MnPt2Ga (P4/mmm)

This crystal was modelled from MnIr2Ga (P4/mmm) by replacing Ir by Pt.

Method
Structure relaxed by r2SCAN in our DFT code. Relaxed separately: the hybrid HSE06 (our DFT code), PBEsol (our DFT code) and the machine-learned potential SevenNet-0.

Computing times, on virtual CPUs of a shared Intel Xeon server
Method | k-points | One run
r2SCAN (our DFT code) | 9×9×13 | 3 min on 1 CPU
r2SCAN (VASP) | 9×9×13 | not given
PBEsol (our DFT code) | 9×9×13 | 1.8 min on 1 CPU
r2SCAN-L (VASP) | 9×9×13 | not given
r2SCAN+rVV10 (our DFT code) | 9×9×13 | 80 s on 2 CPUs
HSE06 (our DFT code) | 7×7×11 | 87 s on 6 CPUs
SevenNet-0 | n/a | under 1 s on 1 CPU
PBEsol+DMFT (w2dynamics) | 16×14×14 | not given
One run is the wall time to compute the 4-atom cell from scratch, at fixed geometry with those k-points, plus any analysis of its bands, orbitals and charges, which differs between methods. DMFT's k-points and times are for primitive cells, which can have fewer atoms, and one run covers its bands and all the iterations of its loop.

The cell's proportions changed by 29% as it relaxed. The formation energy's elemental references include antiferromagnetic fcc Mn. HSE06 tends to make a metal's bands too wide and its moments too large, so a GGA is often nearer to measurement. The density of states is a broadened average over interpolated bands, and can be 20% or more from the value at the Fermi level itself. Bulk MnPt2Ga was computed with parallel spins. At its relaxed geometry under PBEsol, the lower of two antiparallel starts ends about 35 meV per magnetic atom lower, so the moment, gap and stability given are not the ground state's.

Properties
Property | Method and value
Formation energy (eV/atom) | r2SCAN gives −0.687, HSE06 gives −0.812, PBEsol gives −0.488, SevenNet-0 gives −0.520
Spin moment per atom (μB) | r2SCAN gives 1.08, HSE06 gives 1.15, PBEsol gives 1.03
Volume per atom (Å³) | r2SCAN gives 14.73, HSE06 gives 14.94, PBEsol gives 14.36, SevenNet-0 gives 15.10
Bulk modulus (GPa) | PBEsol gives 207, SevenNet-0 gives 164
Density of states at E_F (states/eV per atom) | r2SCAN gives 0.25, HSE06 gives 0.22, PBEsol gives 0.28
Shear modulus (GPa) | PBEsol gives 87, SevenNet-0 gives 17

It has no band gap in r2SCAN. It has none in HSE06 either. Dynamical mean-field theory (PBEsol+DMFT in w2dynamics; U = 6 eV and J = 0.76 eV on Mn d) describes the paramagnet at 600 K. Such results depend on U and J. The paramagnet is a bad metal, in which d electrons of Mn scatter too strongly to form quasiparticles, so it has no mass enhancement. It has unscreened d moments of up to 3.9 μB.

Stability
At 0 K, r2SCAN finds no imaginary vibration at the zone centre, though SevenNet-0 finds a vibration that is very soft or unstable.

Structure
The crystal is tetragonal (P4/mmm). Its primitive cell in POSCAR format:
MnPt2Ga
1.0
4.0165 0 0
0 4.0165 0
0 0 3.6536
Mn Ga Pt
1 1 2
Direct
0 0 0
0.5 0.5 0
0 0.5 0.5
0.5 0 0.5